Magnetic moments of Ni3AsO4F3 (R3)

The starting structure is that of Sn3PO4F3 (R3), with Sn replaced by Ni, and P replaced by As.

Method
VASP relaxed the atoms and the lattice in PBE+U, with PBE PAW potentials (O, F, Ni_pv, As), a 520 eV cutoff, Gaussian smearing of 0.05 eV, U = 6.2 eV on Ni d and 4×4×3 k-points along the computed cell's own vectors. r2SCAN was run once at that geometry, with no U, from the same starting spins. The spins are collinear and spin–orbit coupling is left out, so no moment has an orbital part. An atom's moment is the part within a sphere round it, so the atoms' moments needn't add up to the cell's. In a test, such moments on V to Ni lay typically 0.2 to 0.4 μB from measured ordered moments. In a test, a search of spin orders like the one below ended with antiparallel spins for three in four known antiferromagnets, and with parallel ones for seven in eight ferromagnets.

Computing times, on virtual CPUs of a shared Intel Xeon server
Method | k-points | Work | Runs | Total CPU time
PBE+U (VASP) | 4×4×3 | 1 cell of 22 atoms, relaxed | 9 | 13 h
r2SCAN (VASP) | 4×4×3 | 1 cell of 22 atoms, fixed geometry | 1 | 3.6 h
A total includes any relaxation, mostly from another method's geometry, and further runs for band edges, spin states, other properties or references, whose cells and meshes can differ.

A machine-learned potential finds that the relaxed structure, once disturbed, distorts and gains about 41 meV per atom or more. The atoms moved far, or the cell changed much in shape, as it relaxed. So its bonds may not be those of the starting structure. The PBE+U formation energy is against the pure elements, each relaxed by the same method but with no U on Ni. It includes the fitted corrections of Wang et al. (2021) that the Materials Project uses: −0.687 eV for each O, −0.462 eV for each F and −2.541 eV for each Ni. In a test on known compounds, such values lay typically 0.05 eV per atom from measured enthalpies, and over 0.18 in one case of ten. It doesn't show whether the crystal is stable against other compounds.

Results
Property | Method and value
Net spin moment of the 22-atom cell | PBE+U gives 0.00 μB, r2SCAN gives 0.00 μB
Formation energy | PBE+U gives −1.672 eV/atom
Volume | PBE+U gives 14.96 Å³ per atom

In PBE+U the state given has antiparallel spins that cancel, and a gap at the computed k-points. Its spins started with sizes of 3 μB on Ni. The cell was doubled to hold this order. The crystal was first relaxed from a start with parallel spins, and two other patterns of signs were then tried at that geometry. The lower lay 10 meV per atom of Ni below the first state, so it was relaxed in its turn and is the one given. The first had parallel spins, with a net moment of 12.00 μB for this cell. An order that wasn't tried may lie lower. The relaxation kept the symmetry of the atoms and their starting spins. Any distortions of under 0.02 Å were then averaged out.

Structure
The crystal is trigonal (R3). Its 22-atom cell in extended XYZ format, in Å:
22
Lattice="6.0972 3.5202 1.2775 -6.0972 3.5202 1.2775 0 0 7.6648" pbc="T T T"
O 0 0 1.833
O -0.036 5.302 2.468
O -4.574 4.359 5.023
O -1.488 0.9 3.746
O 0 0 5.666
O -0.036 5.302 6.301
O -4.574 4.359 8.856
O -1.488 0.9 7.578
F 0.518 2.994 1.201
F 2.333 5.095 3.756
F 3.246 2.472 2.479
F 0.518 2.994 5.034
F 2.333 5.095 7.589
F 3.246 2.472 6.311
Ni 0.507 4.837 4.419
Ni 3.936 4.183 3.141
Ni 1.655 1.541 1.864
Ni 0.507 4.837 8.251
Ni 3.936 4.183 6.973
Ni 1.655 1.541 5.696
As 0 0 3.792
As 0 0 7.624

Spin moments in μB, in the same order of atoms:
PBE+U: 0.02 −0.01 0.01 −0.01 −0.02 0.01 −0.01 0.01 0.00 0.00 0.00 0.00 0.00 0.00 1.82 −1.82 1.82 −1.82 1.82 −1.82 0.00 0.00
r2SCAN: 0.03 −0.02 0.02 −0.02 −0.03 0.02 −0.02 0.02 0.01 0.01 −0.01 −0.01 −0.01 0.01 1.71 −1.70 1.71 −1.71 1.70 −1.71 0.00 0.00